Relaxed structures: Mg2SnS3

Films of Mg2SnS3 with (010) faces were cut to different thicknesses. Each has the bulk's composition, and bare surfaces. The in-plane lattice was held at the bulk's, and all atoms relaxed.

The (010) surface of Mg2SnS3 (Immm), 5.5 Å film, relaxed in PBEsol:
12
Lattice="3.7765 0 0 0 11.4874 0 0 0 15.745" pbc="T T F"
Sn 1.888 0 6.181
S 0 2.205 6.355
S 0 9.282 6.355
Mg 1.888 3.853 6.934
S 0 5.744 6.928
Mg 1.888 7.634 6.934
S 1.888 0 8.817
Mg 0 1.891 8.811
Mg 0 9.597 8.811
S 1.888 3.539 9.39
S 1.888 7.949 9.39
Sn 0 5.744 9.564

The (010) surface of Mg2SnS3 (Immm), 5.5 Å film, relaxed in r2SCAN:
12
Lattice="3.7963 0 0 0 11.5677 0 0 0 15.745" pbc="T T F"
Sn 1.898 0 6.145
S 0 2.237 6.357
S 0 9.331 6.357
Mg 1.898 3.877 6.936
Mg 1.898 7.691 6.936
S 0 5.784 6.967
S 1.898 0 8.778
Mg 0 1.907 8.809
Mg 0 9.661 8.809
S 1.898 3.547 9.388
S 1.898 8.021 9.388
Sn 0 5.784 9.6

The (010) surface of Mg2SnS3 (Immm), 8.2 Å film, relaxed in PBEsol:
18
Lattice="3.7765 0 0 0 11.4874 0 0 0 18.4899" pbc="T T F"
S 0 5.744 6.363
Sn 1.888 0 6.483
S 0 2.123 6.661
Mg 1.888 3.909 6.734
Mg 1.888 7.578 6.734
S 0 9.365 6.661
S 1.888 0 9.245
Mg 0 1.921 9.245
S 1.888 3.684 9.245
Sn 0 5.744 9.245
S 1.888 7.804 9.245
Mg 0 9.566 9.245
S 0 2.123 11.829
Mg 1.888 3.909 11.756
Mg 1.888 7.578 11.756
S 0 9.365 11.829
Sn 1.888 0 12.007
S 0 5.744 12.127

The (010) surface of Mg2SnS3 (Immm), 8.2 Å film, relaxed in r2SCAN:
18
Lattice="3.7963 0 0 0 11.5677 0 0 0 18.4899" pbc="T T F"
Sn 1.898 0 6.45
S 0 5.784 6.356
S 0 2.141 6.658
Mg 1.898 3.931 6.727
Mg 1.898 7.636 6.727
S 0 9.426 6.658
S 1.898 0 9.245
Mg 0 1.942 9.245
S 1.898 3.709 9.245
Sn 0 5.784 9.245
S 1.898 7.859 9.245
Mg 0 9.626 9.245
S 0 2.141 11.832
Mg 1.898 3.931 11.763
Mg 1.898 7.636 11.763
S 0 9.426 11.832
Sn 1.898 0 12.04
S 0 5.784 12.134

The (010) surface of Mg2SnS3 (Immm), 11.0 Å film, relaxed in PBEsol:
24
Lattice="3.7765 0 0 0 11.4874 0 0 0 21.2349" pbc="T T F"
Sn 1.888 0 6.298
S 0 2.164 6.61
S 0 5.744 6.646
S 0 9.323 6.61
Mg 1.888 3.861 6.885
Mg 1.888 7.627 6.885
S 1.888 0 8.926
Mg 0 1.888 9.134
Mg 0 9.6 9.134
S 1.888 3.665 9.408
Sn 0 5.744 9.35
S 1.888 7.822 9.408
S 0 2.078 11.827
S 0 9.409 11.827
Sn 1.888 0 11.885
Mg 1.888 3.856 12.101
Mg 1.888 7.631 12.101
S 0 5.744 12.309
Mg 0 1.883 14.35
Mg 0 9.604 14.35
S 1.888 0 14.589
S 1.888 3.579 14.625
S 1.888 7.908 14.625
Sn 0 5.744 14.937

The (010) surface of Mg2SnS3 (Immm), 11.0 Å film, relaxed in r2SCAN:
24
Lattice="3.7963 0 0 0 11.5677 0 0 0 21.2349" pbc="T T F"
Sn 1.898 0 6.249
S 0 2.193 6.58
S 0 5.784 6.646
S 0 9.374 6.58
Mg 1.898 3.874 6.859
Mg 1.898 7.694 6.859
S 1.898 0 8.873
Mg 0 1.908 9.11
Mg 0 9.66 9.11
Sn 0 5.784 9.327
S 1.898 3.684 9.385
S 1.898 7.883 9.385
Sn 1.898 0 11.908
S 0 2.1 11.85
S 0 9.468 11.85
Mg 1.898 3.876 12.125
Mg 1.898 7.691 12.125
S 0 5.784 12.361
Mg 0 1.91 14.376
Mg 0 9.658 14.376
S 1.898 0 14.589
S 1.898 3.59 14.655
S 1.898 7.977 14.655
Sn 0 5.784 14.986

The (010) surface of Mg2SnS3 (Immm), 13.7 Å film, relaxed in PBEsol:
30
Lattice="3.7765 0 0 0 11.4874 0 0 0 23.9799" pbc="T T F"
Sn 1.888 0 6.434
S 0 5.744 6.412
S 0 2.141 6.691
S 0 9.346 6.691
Mg 1.888 3.894 6.825
Mg 1.888 7.593 6.825
S 1.888 0 9.133
Mg 0 1.905 9.231
Mg 0 9.582 9.231
Sn 0 5.744 9.253
S 1.888 3.656 9.393
S 1.888 7.831 9.393
Sn 1.888 0 11.99
S 0 2.066 11.99
Mg 1.888 3.861 11.99
S 0 5.744 11.99
Mg 1.888 7.627 11.99
S 0 9.422 11.99
S 1.888 3.656 14.587
S 1.888 7.831 14.587
Mg 0 1.905 14.749
Sn 0 5.744 14.727
Mg 0 9.582 14.749
S 1.888 0 14.847
Mg 1.888 3.894 17.155
Mg 1.888 7.593 17.155
S 0 2.141 17.288
S 0 9.346 17.288
Sn 1.888 0 17.546
S 0 5.744 17.568

The (010) surface of Mg2SnS3 (Immm), 13.7 Å film, relaxed in r2SCAN:
30
Lattice="3.7963 0 0 0 11.5677 0 0 0 23.9799" pbc="T T F"
Sn 1.898 0 6.383
S 0 5.784 6.394
S 0 2.166 6.659
S 0 9.401 6.659
Mg 1.898 3.919 6.791
Mg 1.898 7.649 6.791
S 1.898 0 9.091
Mg 0 1.928 9.197
Sn 0 5.784 9.245
Mg 0 9.64 9.197
S 1.898 3.675 9.372
S 1.898 7.893 9.372
Sn 1.898 0 11.99
S 0 2.079 11.99
Mg 1.898 3.872 11.99
S 0 5.784 11.99
Mg 1.898 7.696 11.99
S 0 9.488 11.99
S 1.898 3.675 14.608
S 1.898 7.893 14.608
Sn 0 5.784 14.735
Mg 0 1.928 14.782
Mg 0 9.64 14.782
S 1.898 0 14.889
Mg 1.898 3.919 17.189
Mg 1.898 7.649 17.189
S 0 2.166 17.32
S 0 9.401 17.32
Sn 1.898 0 17.597
S 0 5.784 17.586
